Relaxed structures: Ta3Nb3Ru2C4

The amount of Ge in Ta3Nb3Ru2C4 was varied, by putting it in place of one Ru atom in cells of 36 and 24 atoms. In each cell the atoms and the lattice relaxed.

Ta3Nb3Ru2C4 (P-3m1), relaxed in PBE (VASP):
{"group": "P-3m1", "cell": {"a": 3.127, "c": 18.588}, "sites": [["C", "2d", "1/3", "2/3", 0.5717], ["C", "2d", "1/3", "2/3", 0.9277], ["Nb", "1a", 0, 0, 0], ["Nb", "2d", "1/3", "2/3", 0.1361], ["Ru", "2c", 0, 0, 0.2509], ["Ta", "1b", 0, 0, 0.5], ["Ta", "2d", "1/3", "2/3", 0.3625]]}

Ge substituting for Ru in Ta3Nb3Ru2C4 (P-3m1), 16.7% Ge, relaxed in PBE (VASP):
{"group": "P31m", "cell": {"a": 5.433, "c": 18.559}, "sites": [["C", "3c", 0, 0.3344, 0.4279], ["C", "3c", 0, 0.3346, 0.0727], ["C", "3c", 0, 0.6684, 0.928], ["C", "3c", 0, 0.6688, 0.5715], ["Ge", "1a", 0, 0, 0.7503], ["Nb", "1a", 0, 0, 0], ["Nb", "2b", "1/3", "2/3", 0.0007], ["Nb", "3c", 0, 0.338, 0.8652], ["Nb", "3c", 0, 0.6673, 0.1369], ["Ru", "1a", 0, 0, 0.2508], ["Ru", "2b", "1/3", "2/3", 0.2508], ["Ru", "2b", "1/3", "2/3", 0.7482], ["Ta", "1a", 0, 0, 0.4998], ["Ta", "2b", "1/3", "2/3", 0.4995], ["Ta", "3c", 0, 0.3396, 0.6357], ["Ta", "3c", 0, 0.6673, 0.3623]]}

Ge substituting for Ru in Ta3Nb3Ru2C4 (P-3m1), 25% Ge, relaxed in PBE (VASP):
24
Lattice="3.1314 0 0 -1.5657 2.7118 0 0 0 37.1823" pbc="T T T"
C 1.566 0.904 1.323
Nb 0 1.808 2.528
Ge 0 0 4.653
Ta 0 1.808 6.774
C 1.566 0.904 7.986
Ta 0 0 9.305
C 0 1.808 10.629
Ta 1.566 0.904 11.874
Ru 0 0 13.951
Nb 1.566 0.904 16.069
C 0 1.808 17.254
Nb 0 0 18.597
C 1.566 0.904 19.94
Nb 0 1.808 21.12
Ru 0 0 23.252
Ta 0 1.808 25.325
C 1.566 0.904 26.545
Ta 0 0 27.876
C 0 1.808 29.206
Ta 1.566 0.904 30.43
Ru 0 0 32.496
Nb 1.566 0.904 34.631
C 0 1.808 35.843
Nb 0 0 37.173
